Relaxed structures: MnFeGa

The amount of Ni in MnFeGa was varied, by putting it in place of one Fe atom in cells of 27 and 15 atoms. In each cell the atoms and the lattice relaxed.

MnFeGa (I4mm), spin-polarized, relaxed in HSE06 (doubtful):
{"group": "I4mm", "cell": {"a": 2.955, "c": 10.014}, "sites": [["Fe", "2a", 0, 0, 0.6602], ["Ga", "2a", 0, 0, 0.318], ["Mn", "2a", 0, 0, 0.9945]]}

Ni substituting for Fe in MnFeGa (I4mm), 11.1% Ni, spin-polarized, relaxed in PBEsol (doubtful):
{"group": "I4mm", "cell": {"a": 7.853, "c": 9.976}, "sites": [["Fe", "8c", 0.1678, 0.1678, 0.8174], ["Fe", "8d", 0, 0.332, 0.31], ["Ga", "2a", 0, 0, 0.988], ["Ga", "8c", 0.1671, 0.1671, 0.4892], ["Ga", "8d", 0, 0.3355, 0.9879], ["Mn", "2a", 0, 0, 0.6721], ["Mn", "8c", 0.1674, 0.1674, 0.1665], ["Mn", "8d", 0, 0.3314, 0.6717], ["Ni", "2a", 0, 0, 0.3227]]}

Ni substituting for Fe in MnFeGa (I4mm), 20% Ni, spin-polarized, relaxed in PBEsol:
{"group": "I4", "cell": {"a": 5.791, "c": 10.165}, "sites": [["Fe", "8c", 0.0992, 0.6992, 0.546], ["Ga", "2a", 0, 0, 0.7211], ["Ga", "8c", 0.1, 0.6985, 0.2226], ["Mn", "2a", 0, 0, 0.4041], ["Mn", "8c", 0.1, 0.6995, 0.9016], ["Ni", "2a", 0, 0, 0.0568]]}
